Relaxed structures from a DFT study of Se on O's site in ZrO2 (P21/c)

They can include metastable forms and reference structures, such as a clean host or a free molecule. Learned potentials proposed many of the starting structures, and made any amorphous part.

A periodic cell (O47SeZr24, charge +1, atomic moments summing to 0.8 μB), relaxed in r2SCAN:
72
Lattice="6.0144 -5.2253 -5.2696 6.0144 5.2253 -5.2696 3.4302 0 10.5104" pbc="T T T"
O 8.529 0.871 -7.08
Zr 10.258 -0.207 -6.797
Zr 7.31 -2.797 -6.373
Zr 7.355 2.401 -6.395
O 9.051 -1.74 -6.105
O 10.798 1.337 -5.379
O 6.251 -1.259 -5.163
O 11.333 -1.292 -5.172
O 6.274 3.973 -5.189
O 8.052 -3.463 -4.388
O 8.031 1.819 -4.401
Zr 9.809 -2.394 -4.181
Zr 9.784 2.825 -4.148
Zr 6.904 0.222 -3.756
Zr 12.059 0.197 -3.789
O 8.651 -0.833 -3.497
O 5.419 -3.822 -2.762
O 10.46 1.307 -2.752
O 5.333 1.377 -2.758
O 10.974 -1.361 -2.559
O 5.766 -1.264 -2.555
O 5.849 3.886 -2.556
O 7.598 0.763 -1.775
O 12.807 0.778 -1.846
O 2.464 0.89 -1.807
Zr 9.393 -0.233 -1.561
Zr 14.574 -0.228 -1.602
Zr 4.188 -0.137 -1.547
Zr 6.296 -2.592 -1.072
Zr 6.524 2.387 -1.144
O 8.441 3.237 -0.991
Se 7.426 -4.869 -0.934
O 8.213 -1.861 -0.924
O 3.062 -1.723 -0.823
O 10.1 1.22 -0.124
O 4.914 1.301 -0.137
O 10.535 -1.288 0.068
O 5.335 -1.186 0.09
O 12.413 1.726 0.789
O 7.227 1.821 0.807
O 7.081 -3.247 0.968
Zr 9.016 2.808 1.047
Zr 8.955 -2.392 1.071
Zr 0.876 0.184 1.448
Zr 11.211 0.198 1.502
Zr 6.11 0.266 1.474
O 7.869 -0.758 1.703
O 7.813 4.343 1.747
O 2.681 -0.761 1.845
O 12.975 -0.844 1.779
O 9.6 -3.87 2.466
O 4.496 1.321 2.502
O 9.643 1.353 2.486
O 5.102 -1.435 2.654
O 10.117 -1.347 2.707
O 10.141 3.882 2.69
O 6.773 0.824 3.446
Zr 3.742 -0.301 3.705
Zr 8.54 -0.205 3.697
Zr 5.677 -2.921 4.12
Zr 5.654 2.429 4.141
O 7.403 -1.794 4.363
O 7.398 3.456 4.396
O 9.19 -3.968 5.101
O 4.118 1.25 5.128
O 9.199 1.27 5.106
O 4.642 -1.294 5.341
O 6.383 1.781 6.08
Zr 8.095 -2.38 6.322
Zr 8.113 2.831 6.333
Zr 5.2 0.239 6.768
O 6.919 -0.84 7.03

A periodic cell (O47SeZr24, charge +3, atomic moments summing to 0.8 μB), relaxed in r2SCAN:
72
Lattice="6.0144 -5.2253 -5.2696 6.0144 5.2253 -5.2696 3.4302 0 10.5104" pbc="T T T"
O 8.528 0.856 -7.087
Zr 10.212 -0.263 -6.804
Zr 7.311 -2.804 -6.372
Zr 7.344 2.368 -6.396
O 9.083 -1.8 -6.058
O 10.76 1.261 -5.313
O 11.462 -1.238 -5.215
O 6.214 3.912 -5.196
O 6.278 -1.31 -5.122
O 8.008 1.809 -4.406
O 8.118 -3.54 -4.303
Zr 9.995 -2.386 -4.229
Zr 9.707 2.852 -4.096
Zr 12.082 0.216 -3.768
Zr 6.895 0.21 -3.747
O 8.698 -0.786 -3.536
O 5.333 1.341 -2.752
O 5.412 -3.945 -2.667
O 10.503 1.339 -2.74
O 11.012 -1.346 -2.563
O 5.837 3.88 -2.553
O 5.75 -1.324 -2.499
Se 8.281 -2.998 -2.339
O 12.887 0.935 -1.932
O 2.47 0.882 -1.778
O 7.696 0.866 -1.829
Zr 14.545 -0.242 -1.59
Zr 9.466 -0.136 -1.578
Zr 4.188 -0.159 -1.522
Zr 6.536 2.396 -1.15
Zr 6.113 -2.736 -0.975
O 8.107 -1.738 -0.873
O 3.043 -1.729 -0.767
O 8.231 3.579 -0.82
O 4.957 1.305 -0.152
O 10.103 1.273 -0.138
O 10.463 -1.297 0.063
O 5.299 -1.238 0.166
O 7.265 -3.625 0.558
O 7.297 1.724 0.75
O 12.449 1.664 0.784
Zr 8.984 -2.459 1.088
Zr 8.993 2.829 1.093
Zr 0.754 0.071 1.434
Zr 6.156 0.224 1.489
Zr 11.2 0.186 1.494
O 7.784 -0.993 1.799
O 12.924 -0.926 1.816
O 7.773 4.309 1.81
O 2.556 -0.78 1.949
O 9.621 -3.893 2.479
O 4.649 1.274 2.456
O 9.645 1.313 2.476
O 10.135 -1.376 2.726
O 10.112 3.865 2.724
O 4.981 -1.39 2.753
O 6.888 0.871 3.408
Zr 8.568 -0.24 3.723
Zr 3.577 -0.308 3.763
Zr 5.669 2.376 4.114
Zr 5.687 -2.863 4.164
O 7.324 3.507 4.443
O 7.375 -1.73 4.485
O 9.224 -3.983 5.135
O 9.202 1.235 5.117
O 4.04 1.254 5.09
O 4.589 -1.294 5.38
O 6.359 1.706 6.043
Zr 8.071 2.776 6.339
Zr 8.095 -2.393 6.369
Zr 5.193 0.197 6.791
O 6.889 -0.898 7.101

A periodic cell (O47SeZr24, charge +6), relaxed in r2SCAN:
72
Lattice="6.0144 -5.2253 -5.2696 6.0144 5.2253 -5.2696 3.4302 0 10.5104" pbc="T T T"
O 8.583 0.922 -7.137
Zr 10.268 -0.213 -6.879
Zr 7.298 -2.787 -6.389
Zr 7.337 2.354 -6.392
O 9.081 -1.683 -6.024
O 11.562 -1.211 -5.314
O 10.772 1.257 -5.294
O 6.207 3.882 -5.217
O 6.261 -1.284 -5.147
Zr 10.15 -2.341 -4.463
O 8.037 1.683 -4.42
O 8.103 -3.462 -4.321
Zr 9.673 2.845 -4.074
Zr 6.791 0.218 -3.752
Zr 12.121 0.228 -3.746
O 8.553 -1.226 -3.35
O 5.345 1.298 -2.723
O 10.5 1.358 -2.722
O 5.535 -3.975 -2.649
Se 8.206 -2.766 -2.598
O 11.013 -1.297 -2.647
O 5.859 3.83 -2.603
O 5.836 -1.395 -2.494
O 12.921 0.984 -1.968
O 7.754 0.814 -1.892
O 2.518 0.914 -1.745
Zr 14.556 -0.231 -1.593
Zr 4.166 -0.208 -1.517
Zr 9.539 -0.093 -1.507
Zr 6.622 2.357 -1.188
O 8.282 -1.812 -0.969
Zr 6.126 -2.777 -0.905
O 8.264 3.531 -0.812
O 3 -1.712 -0.708
O 4.974 1.264 -0.077
O 10.128 1.27 -0.098
O 10.509 -1.294 0.086
O 5.295 -1.287 0.159
O 7.336 -3.66 0.488
O 12.486 1.65 0.746
O 7.306 1.692 0.724
Zr 9.04 -2.509 1.08
Zr 9 2.815 1.13
Zr 0.781 0.008 1.389
Zr 6.232 0.13 1.452
Zr 11.219 0.208 1.526
O 7.805 -0.98 1.72
O 12.928 -0.92 1.819
O 7.787 4.307 1.814
O 2.551 -0.757 1.995
O 9.659 -3.891 2.507
O 9.611 1.306 2.514
O 10.088 -1.352 2.738
O 4.958 -1.306 2.74
O 3.817 1.701 2.732
O 10.129 3.865 2.733
O 6.588 0.869 3.318
Zr 8.528 -0.218 3.718
Zr 3.566 -0.342 3.852
Zr 5.705 -2.836 4.168
Zr 5.647 2.472 4.21
O 7.363 -1.688 4.48
O 7.311 3.526 4.46
O 9.244 -3.978 5.128
O 9.143 1.233 5.126
O 4.074 1.202 5.185
O 4.605 -1.327 5.402
O 6.365 1.713 6.057
Zr 8.064 2.772 6.35
Zr 8.113 -2.427 6.351
Zr 5.219 0.176 6.818
O 6.94 -0.914 7.129

A periodic cell (O47SeZr24, charge +5, atomic moments summing to 0.8 μB), relaxed in r2SCAN:
72
Lattice="6.0144 -5.2253 -5.2696 6.0144 5.2253 -5.2696 3.4302 0 10.5104" pbc="T T T"
O 8.58 0.904 -7.122
Zr 10.242 -0.255 -6.832
Zr 7.31 -2.778 -6.382
Zr 7.338 2.354 -6.403
O 9.085 -1.731 -5.988
O 11.529 -1.237 -5.262
O 10.751 1.251 -5.287
O 6.201 3.891 -5.21
O 6.269 -1.293 -5.12
Zr 10.156 -2.434 -4.357
O 8.043 1.689 -4.434
O 8.101 -3.46 -4.26
Zr 9.67 2.842 -4.064
Zr 6.779 0.244 -3.756
Zr 12.102 0.223 -3.757
O 8.509 -1.183 -3.341
O 5.322 1.318 -2.761
O 10.491 1.331 -2.729
O 5.516 -3.967 -2.633
O 10.953 -1.316 -2.611
O 5.845 3.847 -2.588
Se 8.162 -2.703 -2.523
O 5.765 -1.351 -2.477
O 12.916 0.988 -1.981
O 7.748 0.867 -1.911
O 2.49 0.915 -1.758
Zr 14.547 -0.233 -1.593
Zr 4.154 -0.191 -1.518
Zr 9.515 -0.079 -1.496
Zr 6.608 2.384 -1.187
Zr 6.08 -2.746 -0.897
O 8.161 -1.701 -0.912
O 8.258 3.564 -0.817
O 3.004 -1.714 -0.713
O 4.999 1.278 -0.169
O 10.13 1.292 -0.106
O 10.482 -1.287 0.074
O 5.269 -1.257 0.191
O 7.304 -3.663 0.473
O 7.304 1.694 0.728
O 12.497 1.627 0.753
Zr 9.001 -2.464 1.078
Zr 8.992 2.829 1.112
Zr 0.764 0.023 1.406
Zr 6.156 0.208 1.514
Zr 11.219 0.195 1.516
O 7.757 -1.01 1.787
O 7.754 4.289 1.827
O 12.909 -0.951 1.851
O 2.548 -0.756 1.98
O 9.636 -3.887 2.473
O 4.545 1.323 2.472
O 9.646 1.309 2.49
O 10.117 -1.364 2.728
O 10.109 3.871 2.729
O 4.98 -1.377 2.763
O 6.844 0.883 3.386
Zr 8.548 -0.233 3.712
Zr 3.603 -0.311 3.792
Zr 5.652 2.406 4.12
Zr 5.715 -2.843 4.171
O 7.371 -1.704 4.511
O 7.284 3.555 4.461
O 9.256 -3.976 5.133
O 9.17 1.244 5.115
O 4.026 1.267 5.078
O 4.597 -1.288 5.391
O 6.347 1.695 6.022
Zr 8.038 2.778 6.324
Zr 8.1 -2.413 6.367
Zr 5.198 0.197 6.801
O 6.89 -0.922 7.131

A periodic cell (O47SeZr24, charge +6), relaxed in r2SCAN:
72
Lattice="6.0144 -5.2253 -5.2696 6.0144 5.2253 -5.2696 3.4302 0 10.5104" pbc="T T T"
O 8.566 0.921 -7.126
Zr 10.245 -0.14 -6.899
Zr 7.355 -2.766 -6.396
O 9.261 -1.719 -6.037
O 11.919 -0.865 -5.383
O 10.751 1.402 -5.303
O 6.199 3.97 -5.252
O 6.284 -1.264 -5.186
O 8.024 -3.46 -4.371
O 7.972 1.862 -4.411
Zr 9.681 2.908 -4.207
Zr 9.679 -2.468 -4.148
Zr 6.894 0.215 -3.798
O 8.669 -0.791 -3.489
Zr 11.653 0.377 -3.542
O 5.294 1.345 -2.808
O 5.644 -3.919 -2.614
O 5.749 -1.295 -2.579
O 10.94 -1.321 -2.614
O 10.272 1.44 -2.623
O 5.878 3.86 -2.619
O 12.795 0.871 -1.951
O 2.472 0.938 -1.852
O 7.564 0.773 -1.764
Zr 4.166 -0.125 -1.586
Zr 14.585 -0.135 -1.582
Zr 9.283 -0.274 -1.507
Zr 6.438 2.319 -1.245
Zr 6.269 -2.573 -1.063
O 8.183 -1.961 -0.944
O 8.288 3.5 -0.894
O 2.957 -1.619 -0.776
Se 7.572 5.068 -0.202
O 10.086 1.211 -0.094
O 4.928 1.407 -0.149
O 10.497 -1.329 0.041
O 5.321 -1.155 0.042
O 7.16 -3.681 0.681
O 12.467 1.677 0.776
O 7.267 1.861 0.77
Zr 9.014 -2.424 1.06
Zr 9.11 2.658 1.071
Zr 0.835 0.106 1.384
Zr 6.176 0.292 1.423
O 7.896 4.525 1.397
Zr 11.227 0.155 1.483
O 7.832 -0.889 1.671
O 12.994 -0.854 1.755
O 2.625 -0.686 1.974
O 9.597 -3.866 2.477
O 4.533 1.343 2.47
O 9.66 1.291 2.493
O 5.134 -1.417 2.613
O 10.156 -1.358 2.689
O 10.01 3.876 2.658
O 6.772 0.804 3.4
Zr 3.853 -0.265 3.577
Zr 8.544 -0.226 3.686
Zr 5.678 2.432 4.105
Zr 10.745 2.405 4.096
Zr 5.691 -2.855 4.216
O 7.362 3.504 4.262
O 7.403 -1.765 4.433
O 9.208 -3.952 5.097
O 3.988 1.174 5.108
O 9.175 1.264 5.073
O 4.613 -1.334 5.304
O 6.327 1.771 6.002
Zr 8.121 -2.369 6.321
Zr 8.088 2.79 6.272
Zr 5.187 0.212 6.752
O 6.871 -0.893 7.058

A periodic cell (O47SeZr24, charge +3, atomic moments summing to 0.8 μB), relaxed in r2SCAN:
72
Lattice="6.0144 -5.2253 -5.2696 6.0144 5.2253 -5.2696 3.4302 0 10.5104" pbc="T T T"
O 8.56 0.904 -7.09
Zr 10.247 -0.221 -6.783
Zr 7.311 -2.804 -6.386
Zr 7.343 2.4 -6.399
O 9.036 -1.744 -6.107
O 10.861 1.319 -5.351
O 6.252 -1.262 -5.166
O 11.288 -1.332 -5.156
O 6.263 3.968 -5.212
O 8.039 -3.49 -4.407
O 8.036 1.824 -4.419
Zr 9.753 -2.404 -4.177
Zr 9.77 2.841 -4.167
Zr 6.896 0.237 -3.77
Zr 11.897 0.15 -3.706
O 8.64 -0.815 -3.492
O 5.308 1.378 -2.765
O 5.567 -3.856 -2.7
O 10.418 1.341 -2.732
O 5.772 -1.271 -2.556
O 10.933 -1.342 -2.534
O 5.872 3.917 -2.525
O 12.812 0.847 -1.907
O 2.464 0.885 -1.831
O 7.613 0.853 -1.799
Zr 4.176 -0.163 -1.56
Zr 14.568 -0.193 -1.615
Zr 9.349 -0.206 -1.543
Zr 6.327 -2.607 -1.095
Zr 6.402 2.363 -1.147
O 8.226 -1.877 -0.948
O 8.219 3.538 -0.923
O 3.043 -1.703 -0.792
Se 7.553 -5.09 -0.469
O 4.895 1.265 -0.138
O 10.067 1.278 -0.127
O 5.372 -1.236 0.071
O 10.543 -1.249 0.07
O 7.269 -3.508 0.735
O 7.274 1.775 0.748
O 12.434 1.715 0.777
Zr 9.052 -2.37 1.062
Zr 9.038 2.791 1.084
Zr 0.862 0.145 1.407
Zr 6.145 0.26 1.441
Zr 11.235 0.217 1.505
O 7.835 -0.87 1.71
O 7.745 4.313 1.749
O 12.987 -0.841 1.795
O 2.666 -0.734 1.918
O 9.612 -3.87 2.444
O 4.53 1.345 2.47
O 9.646 1.343 2.484
O 5.106 -1.428 2.644
O 10.132 -1.334 2.707
O 10.105 3.884 2.674
O 6.793 0.841 3.404
Zr 3.807 -0.22 3.643
Zr 8.547 -0.218 3.702
Zr 5.677 -2.892 4.143
Zr 5.689 2.443 4.125
O 7.387 -1.76 4.405
O 7.389 3.507 4.395
O 9.172 -3.966 5.097
O 4.164 1.283 5.102
O 9.201 1.273 5.098
O 4.588 -1.289 5.319
O 6.403 1.778 6.057
Zr 8.121 -2.382 6.322
Zr 8.109 2.839 6.328
Zr 5.219 0.235 6.752
O 6.908 -0.876 7.039

A periodic cell (O47SeZr24, charge +2), relaxed in r2SCAN:
72
Lattice="6.0144 -5.2253 -5.2696 6.0144 5.2253 -5.2696 3.4302 0 10.5104" pbc="T T T"
O 8.55 0.902 -7.086
Zr 10.25 -0.217 -6.775
Zr 7.31 -2.802 -6.385
Zr 7.348 2.407 -6.399
O 9.037 -1.745 -6.101
O 10.837 1.32 -5.359
O 6.251 -1.258 -5.173
O 11.3 -1.338 -5.158
O 6.272 3.971 -5.198
O 8.028 -3.464 -4.384
O 8.034 1.833 -4.412
Zr 9.769 -2.41 -4.175
Zr 9.777 2.838 -4.16
Zr 6.903 0.238 -3.772
Zr 11.96 0.12 -3.712
O 8.653 -0.81 -3.511
O 5.319 1.383 -2.757
O 5.496 -3.841 -2.74
O 10.445 1.326 -2.746
O 5.773 -1.264 -2.568
O 10.94 -1.352 -2.536
O 5.865 3.925 -2.53
O 12.842 0.878 -1.922
O 7.603 0.812 -1.805
O 2.465 0.887 -1.816
Zr 4.186 -0.157 -1.552
Zr 9.356 -0.209 -1.554
Zr 14.567 -0.222 -1.608
Zr 6.32 -2.625 -1.123
Zr 6.457 2.379 -1.149
O 8.23 -1.862 -0.96
O 8.274 3.432 -0.987
O 3.052 -1.706 -0.798
Se 7.545 -4.936 -0.516
O 4.894 1.266 -0.132
O 10.078 1.265 -0.137
O 10.547 -1.25 0.075
O 5.373 -1.236 0.072
O 7.23 -3.438 0.721
O 7.269 1.747 0.741
O 12.438 1.708 0.765
Zr 9.053 -2.358 1.049
Zr 8.999 2.815 1.064
Zr 0.862 0.162 1.423
Zr 6.118 0.254 1.449
Zr 11.23 0.225 1.505
O 7.827 -0.87 1.715
O 12.968 -0.85 1.819
O 2.67 -0.724 1.883
O 7.71 4.206 1.875
O 9.607 -3.867 2.434
O 4.517 1.33 2.484
O 9.645 1.353 2.474
O 5.092 -1.422 2.657
O 10.129 -1.334 2.704
O 10.122 3.893 2.683
O 6.814 0.867 3.394
Zr 3.757 -0.245 3.678
Zr 8.548 -0.21 3.695
Zr 5.671 -2.897 4.132
Zr 5.697 2.437 4.131
O 7.375 -1.741 4.403
O 7.363 3.541 4.472
O 9.182 -3.962 5.092
O 4.184 1.292 5.1
O 9.2 1.28 5.096
O 4.592 -1.281 5.329
O 6.417 1.762 6.067
Zr 8.114 -2.377 6.315
Zr 8.112 2.85 6.351
Zr 5.217 0.237 6.76
O 6.905 -0.877 7.048

A periodic cell (O47SeZr24, charge +1, atomic moments summing to 0.8 μB), relaxed in r2SCAN:
72
Lattice="6.0144 -5.2253 -5.2696 6.0144 5.2253 -5.2696 3.4302 0 10.5104" pbc="T T T"
O 8.533 0.864 -7.099
Zr 10.227 -0.253 -6.788
Zr 7.308 -2.844 -6.386
Zr 7.346 2.368 -6.4
O 9.047 -1.755 -6.065
O 10.802 1.263 -5.342
O 11.404 -1.267 -5.173
O 6.235 3.928 -5.187
O 6.266 -1.32 -5.112
O 8.187 -3.697 -4.608
O 8.043 1.766 -4.469
Zr 9.841 -2.42 -4.184
Zr 9.731 2.82 -4.105
Zr 12.041 0.193 -3.755
Zr 6.904 0.218 -3.742
O 8.662 -0.814 -3.507
O 5.33 1.362 -2.757
O 5.39 -3.911 -2.686
O 10.489 1.326 -2.745
O 10.96 -1.366 -2.529
O 5.744 -1.287 -2.486
O 5.841 3.907 -2.533
Se 8.267 -3.368 -2.162
O 2.502 0.924 -1.891
O 12.848 0.875 -1.884
O 7.712 0.963 -1.892
Zr 9.38 -0.22 -1.551
Zr 14.543 -0.244 -1.583
Zr 4.178 -0.147 -1.521
Zr 6.501 2.408 -1.136
Zr 6.177 -2.678 -0.975
O 3.04 -1.723 -0.798
O 8.201 3.597 -0.784
O 7.989 -1.465 -0.625
O 4.957 1.304 -0.165
O 10.084 1.234 -0.136
O 10.49 -1.333 0.08
O 5.27 -1.222 0.183
O 7.227 -3.578 0.681
O 7.32 1.689 0.735
O 12.423 1.668 0.801
Zr 8.942 -2.41 1.087
Zr 8.99 2.824 1.096
Zr 0.802 0.138 1.439
Zr 6.166 0.216 1.488
Zr 11.193 0.174 1.5
O 12.929 -0.917 1.814
O 7.754 4.291 1.821
O 7.758 -1.009 1.93
O 2.559 -0.891 1.928
O 4.697 1.276 2.438
O 9.599 -3.896 2.489
O 9.641 1.316 2.486
O 10.129 -1.36 2.725
O 10.109 3.872 2.72
O 4.998 -1.409 2.754
O 6.902 0.879 3.428
Zr 3.556 -0.341 3.75
Zr 8.56 -0.258 3.758
Zr 5.661 2.366 4.118
Zr 5.662 -2.895 4.165
O 7.339 3.494 4.44
O 7.358 -1.754 4.498
O 9.183 -3.981 5.138
O 4.106 1.203 5.137
O 9.207 1.244 5.128
O 4.58 -1.338 5.385
O 6.397 1.705 6.035
Zr 8.086 2.799 6.34
Zr 8.082 -2.398 6.384
Zr 5.187 0.21 6.764
O 6.888 -0.897 7.08

A periodic cell (O95SeZr48), relaxed in r2SCAN:
144
Lattice="-4.2916 10.4506 -5.2504 -4.2916 -10.4506 -5.2504 -6.8758 0 10.5295" pbc="T T T"
Zr -7.682 0.162 -9.008
O -8.817 -1.433 -7.825
O -6.973 -4.462 -7.02
Zr -10.311 -0.199 -6.774
Zr -8.045 -2.841 -6.37
Se -7.212 0.425 -6.373
Zr -8.292 2.652 -6.254
O -6.112 -2.039 -6.184
O -6.418 3.452 -6.068
O -4.531 -9.206 -5.364
O -4.534 6.482 -5.366
O -4.475 -4.024 -5.336
O -4.464 1.239 -5.347
O -9.799 1.337 -5.327
O -9.242 -1.283 -5.134
O -7.372 -3.431 -4.409
Zr -5.604 -2.416 -4.171
Zr -5.631 8.036 -4.15
Zr -5.645 -7.613 -4.149
Zr -10.777 -2.374 -4.149
O -7.568 2.054 -4.118
Zr -5.685 2.827 -4.119
Zr -8.517 0.25 -3.759
Zr -8.563 -4.99 -3.744
Zr -3.381 -5.019 -3.714
Zr -3.363 0.229 -3.71
Zr -3.395 5.412 -3.731
Zr -8.532 5.489 -3.687
O -6.823 -6.055 -3.465
O -6.771 -0.836 -3.498
O -6.741 4.491 -3.485
O -11.962 -0.857 -3.423
O -4.952 -9.048 -2.754
O -10.136 -3.868 -2.736
O -4.968 -3.86 -2.734
O -10.14 1.343 -2.703
O -4.977 1.339 -2.739
O -4.942 6.549 -2.738
O -4.537 -6.489 -2.505
O -9.625 -1.33 -2.519
O -4.463 -1.34 -2.523
O -9.626 3.885 -2.487
O -4.49 3.852 -2.524
O -2.652 -4.379 -1.774
O -7.838 -4.339 -1.807
O -7.826 0.784 -1.754
O -12.952 0.851 -1.751
O -2.641 0.854 -1.795
O -7.795 6.093 -1.769
Zr -6.131 -5.367 -1.521
Zr -11.198 -0.215 -1.508
Zr -6.056 -0.226 -1.528
Zr -6.038 5.027 -1.527
Zr -8.993 -2.796 -1.094
Zr -3.822 -2.813 -1.104
Zr -8.946 2.381 -1.116
Zr -3.825 2.389 -1.104
Zr -8.969 7.636 -1.077
O -7.209 3.458 -0.857
O -7.243 -6.953 -0.814
O -12.381 -1.768 -0.798
O -7.224 -1.773 -0.835
O -2.066 -1.76 -0.836
O -2.065 3.438 -0.842
O -7.246 8.73 -0.823
O -10.551 -3.951 -0.098
O -5.406 -3.918 -0.109
O -10.536 1.272 -0.088
O -5.396 1.265 -0.114
O -10.54 6.483 -0.086
O -5.373 6.501 -0.123
O -10.053 -6.484 0.125
O -10.057 -1.259 0.11
O -4.909 -1.255 0.109
O -10.052 3.943 0.139
O -4.903 3.964 0.106
O -4.997 -6.393 0.161
O -8.226 -3.472 0.84
O -8.208 1.768 0.833
O -3.088 1.766 0.83
O -8.225 6.978 0.841
O -8.26 -8.678 0.862
O -13.39 -3.473 0.876
O -3.111 -3.419 0.85
O -13.386 1.73 0.922
Zr -11.641 -2.41 1.119
Zr -6.48 -2.394 1.104
Zr -11.632 2.81 1.133
Zr -6.466 2.834 1.1
Zr -6.521 -7.631 1.156
Zr -9.398 -5.01 1.537
Zr -9.355 0.224 1.503
Zr -4.243 0.216 1.536
Zr -9.393 5.437 1.538
O -7.675 -6.088 1.841
O -12.744 -0.827 1.84
O -7.627 -0.835 1.788
O -2.494 -0.832 1.791
O -12.818 4.343 1.844
O -7.651 4.363 1.802
O -10.981 -3.92 2.542
O -5.829 -3.871 2.537
O -10.953 1.3 2.546
O -5.821 1.354 2.524
O -10.974 6.549 2.544
O -10.352 -1.441 2.703
O -5.332 -1.341 2.748
O -5.331 3.888 2.739
O -10.482 -6.591 2.77
O -10.493 3.854 2.762
O -10.483 9.088 2.764
O -8.637 -4.402 3.477
O -8.662 0.833 3.475
O -3.489 0.871 3.461
O -8.654 6.069 3.476
Zr -6.908 -0.223 3.745
Zr -6.901 5.01 3.734
Zr -12.062 -5.466 3.756
Zr -6.892 -5.465 3.762
Zr -11.756 -0.327 3.765
Zr -12.072 4.994 3.759
Zr -9.836 -8.066 4.195
Zr -9.78 -2.905 4.184
Zr -9.808 2.401 4.192
Zr -4.671 2.395 4.155
Zr -9.824 7.604 4.173
O -8.058 -1.784 4.436
O -8.075 3.471 4.44
O -8.091 -6.995 4.475
O -6.255 1.265 5.15
O -10.918 -6.528 5.409
O -10.808 -1.3 5.396
O -5.762 -1.266 5.387
O -10.945 3.945 5.379
O -10.908 9.17 5.38
O -9.05 -3.502 6.118
O -9.054 1.759 6.115
Zr -7.329 -2.403 6.38
Zr -7.322 2.827 6.378
Zr -5.112 0.215 6.802
O -8.5 -0.86 7.071
O -8.51 4.362 7.063
O -6.68 1.335 7.793
Zr -7.769 -0.226 8.998

A periodic cell (O95SeZr48, charge +2), relaxed in r2SCAN:
144
Lattice="-4.2916 10.4506 -5.2504 -4.2916 -10.4506 -5.2504 -6.8758 0 10.5295" pbc="T T T"
Zr -7.8 0.096 -9.078
O -9.199 1.305 -7.926
O -8.756 -1.333 -7.775
Se -6.345 2.138 -7.54
O -6.918 -4.323 -7.065
Zr -10.393 -0.24 -6.765
Zr -8.093 -2.812 -6.348
Zr -8.463 2.512 -6.233
O -6.429 3.424 -6.074
O -6.41 -1.587 -6.039
O -4.535 -9.19 -5.355
O -4.532 -3.953 -5.361
O -4.503 1.27 -5.385
O -4.525 6.509 -5.385
O -9.818 1.26 -5.309
O -9.208 -1.253 -5.142
O -7.362 1.646 -4.599
O -7.342 -3.459 -4.454
O -7.375 6.969 -4.43
Zr -5.666 8.023 -4.161
Zr -5.647 -7.588 -4.135
Zr -10.785 -2.374 -4.134
Zr -5.623 -2.363 -4.141
Zr -5.622 2.808 -4.124
Zr -8.56 -4.972 -3.741
Zr -3.373 -4.988 -3.728
Zr -8.552 0.213 -3.715
Zr -3.373 0.242 -3.733
Zr -3.388 5.446 -3.738
Zr -8.556 5.468 -3.686
O -6.839 -6.061 -3.454
O -6.838 4.31 -3.465
O -6.827 -0.887 -3.405
O -11.966 -0.848 -3.425
O -4.965 6.576 -2.752
O -10.132 -3.852 -2.728
O -4.97 -3.842 -2.728
O -10.112 1.365 -2.722
O -4.966 1.357 -2.75
O -4.578 -6.513 -2.485
O -9.643 -1.317 -2.495
O -4.476 -1.316 -2.518
O -9.657 3.904 -2.485
O -4.479 3.891 -2.519
O -7.75 0.93 -1.856
O -2.657 -4.404 -1.772
O -7.823 -4.304 -1.815
O -12.95 0.895 -1.789
O -2.642 0.888 -1.813
O -7.78 6.107 -1.807
Zr -6.13 -5.363 -1.523
Zr -11.213 -0.178 -1.507
Zr -6.054 -0.212 -1.517
Zr -6.043 5.022 -1.525
Zr -8.997 -2.786 -1.074
Zr -3.837 -2.82 -1.113
Zr -8.943 2.421 -1.114
Zr -3.814 2.413 -1.094
Zr -8.984 7.624 -1.084
O -7.223 -6.969 -0.811
O -2.091 -1.759 -0.844
O -12.422 -1.681 -0.756
O -7.263 -1.699 -0.785
O -7.218 3.515 -0.813
O -2.072 3.497 -0.801
O -7.246 8.698 -0.811
O -10.574 -3.913 -0.086
O -5.404 -3.938 -0.1
O -10.506 1.306 -0.131
O -5.372 1.283 -0.113
O -10.553 6.507 -0.081
O -5.385 6.516 -0.121
O -10.058 -6.458 0.132
O -4.905 -1.264 0.111
O -10.085 -1.241 0.134
O -10.023 3.985 0.122
O -4.897 3.978 0.11
O -4.982 -6.454 0.176
O -8.228 -3.466 0.838
O -13.304 1.579 0.846
O -8.168 1.748 0.794
O -3.049 1.748 0.829
O -8.216 6.982 0.835
O -8.27 -8.669 0.855
O -13.394 -3.443 0.851
Zr -11.664 -2.366 1.133
Zr -6.478 -2.39 1.116
Zr -11.547 2.855 1.082
Zr -6.463 2.854 1.108
Zr -6.583 -7.6 1.185
Zr -9.427 -4.969 1.546
Zr -9.312 0.225 1.498
Zr -4.254 0.226 1.524
Zr -9.375 5.458 1.54
O -12.716 4.541 1.709
O -7.703 -6.059 1.848
O -7.619 -0.871 1.84
O -2.498 -0.86 1.799
O -7.655 4.368 1.825
O -12.885 -0.828 1.947
O -10.991 -3.86 2.539
O -5.837 -3.874 2.542
O -10.77 1.31 2.47
O -5.807 1.361 2.518
O -10.964 6.587 2.545
O -5.302 -1.343 2.747
O -5.328 3.907 2.749
O -10.499 -6.56 2.778
O -10.468 -1.355 2.756
O -10.472 3.889 2.753
O -10.499 9.118 2.755
O -8.669 -4.367 3.494
O -8.581 0.874 3.479
O -3.502 0.878 3.455
O -8.641 6.113 3.468
Zr -6.897 5.033 3.743
Zr -12.024 5.086 3.702
Zr -12.07 -5.424 3.76
Zr -6.926 -5.425 3.766
Zr -11.911 -0.265 3.757
Zr -6.88 -0.213 3.754
Zr -9.846 -8.043 4.167
Zr -9.805 -2.839 4.189
Zr -9.769 2.399 4.151
Zr -4.686 2.414 4.154
Zr -9.811 7.631 4.156
O -8.075 -1.75 4.447
O -8.088 -6.996 4.457
O -8.084 3.511 4.455
O -6.254 1.286 5.159
O -10.903 -6.512 5.43
O -10.897 -1.266 5.387
O -5.758 -1.259 5.382
O -10.992 3.962 5.37
O -10.961 9.165 5.35
O -9.115 -3.407 6.132
O -9.08 1.779 6.096
Zr -7.343 -2.379 6.366
Zr -7.337 2.851 6.377
Zr -5.127 0.225 6.798
O -8.516 -0.83 7.061
O -8.532 4.378 7.082
O -6.696 1.362 7.795
Zr -7.805 -0.212 8.969
